Crystal record: Ru3Ir2Co5 (P3m1)

The starting structure is that of Ru (P6_3/mmc), with 1/2 of the Ru replaced by Co and 1/5 of the Ru replaced by Ir in one ordered arrangement.

PBEsol: plane-wave DFT (Quantum ESPRESSO), gave the structure
SevenNet-0: machine-learned potential, relaxed for itself
r2SCAN: meta-GGA DFT (VASP), at the PBEsol geometry

Computing times, on virtual CPUs of a shared Intel Xeon server
Method | k-points | One run
PBEsol (Quantum ESPRESSO) | 13×13×2 | 3.5 min on 16 CPUs
r2SCAN (VASP) | 13×13×2 | not given
SevenNet-0 | n/a | under 1 s on 1 CPU
PBEsol+DMFT (w2dynamics) | 20×20×2 | not given
One run is the wall time to compute the 10-atom cell from scratch, at fixed geometry with those k-points, plus any analysis of its bands, orbitals and charges, which differs between methods. DMFT's k-points and times are for primitive cells, which can have fewer atoms, and one run covers its bands and all the iterations of its loop.

The density of states is a broadened average over interpolated bands, and can be 20% or more from the value at the Fermi level itself. The spins were started parallel, and another order may lie lower.

The crystal is trigonal (P3m1). Its primitive cell in POSCAR format:
Ru3Ir2Co5
1.0
2.6326 0 0
-1.3163 2.2799 0
0 0 20.4194
Co Ru Ir
5 3 2
Direct
0.3333 0.6667 0.0525
0.6667 0.3333 0.1452
0.6667 0.3333 0.3491
0.3333 0.6667 0.442
0.6667 0.3333 0.9592
0.6667 0.3333 0.5409
0.6667 0.3333 0.7566
0.3333 0.6667 0.8594
0.3333 0.6667 0.2471
0.3333 0.6667 0.6482

Formation energy (eV/atom): PBEsol gives 0.087, SevenNet-0 gives 0.114
Bulk modulus (GPa): SevenNet-0 gives 287
Density of states within 0.4 eV of E_F (states/eV per atom): PBEsol gives 1.04, r2SCAN gives 0.92

At 0 K, SevenNet-0 finds no imaginary vibration at the zone centre. In PBEsol it is unstable against its elements.